Relaxed structures: Ti7TaC4

In Ti7TaC4, every Ta atom was replaced by V or Nb. Each began in the structure of Ti7TaC4, and the atoms and the lattice relaxed within its symmetry.

Ti7TaC4 (R3m), relaxed in optB88-vdW (VASP):
{"group": "R3m", "cell": {"a": 6.109, "c": 14.922}, "sites": [["C", "3a", 0, 0, 0.1245], ["C", "9b", 0.1673, 0.3347, 0.9593], ["Ta", "3a", 0, 0, 0.8772], ["Ti", "3a", 0, 0, 0.3689], ["Ti", "9b", 0.0148, 0.5074, 0.8765], ["Ti", "9b", 0.173, 0.346, 0.7073]]}

Ti7TaC4 (R3m), relaxed in TM (VASP):
{"group": "R3m", "cell": {"a": 6.088, "c": 14.877}, "sites": [["C", "3a", 0, 0, 0.1245], ["C", "9b", 0.1672, 0.3344, 0.959], ["Ta", "3a", 0, 0, 0.8782], ["Ti", "3a", 0, 0, 0.3693], ["Ti", "9b", 0.0141, 0.507, 0.8764], ["Ti", "9b", 0.1727, 0.3454, 0.7072]]}

Ti7TaC4 (R3m), relaxed in r2SCAN+SOC (our DFT code):
{"group": "R3m", "cell": {"a": 6.11, "c": 14.927}, "sites": [["C", "3a", 0, 0, 0.1245], ["C", "9b", 0.1672, 0.3344, 0.9591], ["Ta", "3a", 0, 0, 0.8788], ["Ti", "3a", 0, 0, 0.3679], ["Ti", "9b", 0.0168, 0.5084, 0.8767], ["Ti", "9b", 0.1741, 0.3483, 0.7071]]}

Ti7TaC4 (R3m), relaxed in LDA (SIESTA):
{"group": "R3m", "cell": {"a": 6.013, "c": 14.688}, "sites": [["C", "3a", 0, 0, 0.1245], ["C", "9b", 0.1673, 0.3347, 0.9592], ["Ta", "3a", 0, 0, 0.8773], ["Ti", "3a", 0, 0, 0.3694], ["Ti", "9b", 0.0137, 0.5069, 0.8764], ["Ti", "9b", 0.1725, 0.3449, 0.7074]]}

Ti7VC4 (R3m), relaxed in optB88-vdW (VASP):
{"group": "R3m", "cell": {"a": 6.038, "c": 14.853}, "sites": [["C", "3a", 0, 0, 0.1249], ["C", "9b", 0.0045, 0.5023, 0.6236], ["Ti", "3a", 0, 0, 0.3672], ["Ti", "9b", 0.0106, 0.5053, 0.8753], ["Ti", "9b", 0.1716, 0.3432, 0.7081], ["V", "3a", 0, 0, 0.8868]]}

Ti7VC4 (R3m), relaxed in TM (VASP):
{"group": "R3m", "cell": {"a": 6.021, "c": 14.807}, "sites": [["C", "3a", 0, 0, 0.8751], ["C", "9b", 0.169, 0.3379, 0.7098], ["Ti", "3a", 0, 0, 0.6326], ["Ti", "9b", 0.0094, 0.5047, 0.6252], ["Ti", "9b", 0.1716, 0.3433, 0.4581], ["V", "3a", 0, 0, 0.1131]]}

Ti7NbC4 (R3m), relaxed in r2SCAN (our DFT code):
{"group": "R3m", "cell": {"a": 6.122, "c": 14.927}, "sites": [["C", "3a", 0, 0, 0.1243], ["C", "9b", 0.168, 0.3361, 0.9595], ["Nb", "3a", 0, 0, 0.878], ["Ti", "3a", 0, 0, 0.3687], ["Ti", "9b", 0.0176, 0.5088, 0.877], ["Ti", "9b", 0.1746, 0.3492, 0.7065]]}

Ti7NbC4 (R3m), relaxed in PBEsol (our DFT code):
{"group": "R3m", "cell": {"a": 6.069, "c": 14.804}, "sites": [["C", "3a", 0, 0, 0.1244], ["C", "9b", 0.168, 0.336, 0.9594], ["Nb", "3a", 0, 0, 0.8776], ["Ti", "3a", 0, 0, 0.3693], ["Ti", "9b", 0.0164, 0.5082, 0.8769], ["Ti", "9b", 0.174, 0.3479, 0.7066]]}

Ti7NbC4 (R3m), relaxed in optB88-vdW (VASP):
{"group": "R3m", "cell": {"a": 6.116, "c": 14.92}, "sites": [["C", "3a", 0, 0, 0.1244], ["C", "9b", 0.1679, 0.3359, 0.9595], ["Nb", "3a", 0, 0, 0.8768], ["Ti", "3a", 0, 0, 0.3696], ["Ti", "9b", 0.0154, 0.5077, 0.8768], ["Ti", "9b", 0.1734, 0.3467, 0.7068]]}

Ti7NbC4 (R3m), relaxed in TM (VASP):
{"group": "R3m", "cell": {"a": 6.096, "c": 14.883}, "sites": [["C", "3a", 0, 0, 0.1243], ["C", "9b", 0.1678, 0.3356, 0.9593], ["Nb", "3a", 0, 0, 0.8778], ["Ti", "3a", 0, 0, 0.3699], ["Ti", "9b", 0.0146, 0.5073, 0.8766], ["Ti", "9b", 0.1731, 0.3462, 0.7068]]}

Ti7NbC4 (R3m), relaxed in r2SCAN+SOC (our DFT code):
{"group": "R3m", "cell": {"a": 6.122, "c": 14.928}, "sites": [["C", "3a", 0, 0, 0.1243], ["C", "9b", 0.168, 0.3361, 0.9595], ["Nb", "3a", 0, 0, 0.8781], ["Ti", "3a", 0, 0, 0.3687], ["Ti", "9b", 0.0177, 0.5089, 0.877], ["Ti", "9b", 0.1747, 0.3493, 0.7065]]}

Ti7NbC4 (R3m), relaxed in HSE06 (our DFT code):
{"group": "R3m", "cell": {"a": 6.098, "c": 14.852}, "sites": [["C", "3a", 0, 0, 0.1241], ["C", "9b", 0.1683, 0.3367, 0.9595], ["Nb", "3a", 0, 0, 0.879], ["Ti", "3a", 0, 0, 0.368], ["Ti", "9b", 0.0195, 0.5097, 0.8773], ["Ti", "9b", 0.1756, 0.3513, 0.7062]]}

Ti7NbC4 (R3m), relaxed in LDA (SIESTA):
{"group": "R3m", "cell": {"a": 6.023, "c": 14.69}, "sites": [["C", "3a", 0, 0, 0.1244], ["C", "9b", 0.1681, 0.3362, 0.9595], ["Nb", "3a", 0, 0, 0.8764], ["Ti", "3a", 0, 0, 0.3702], ["Ti", "9b", 0.0144, 0.5072, 0.8767], ["Ti", "9b", 0.173, 0.3459, 0.7068]]}
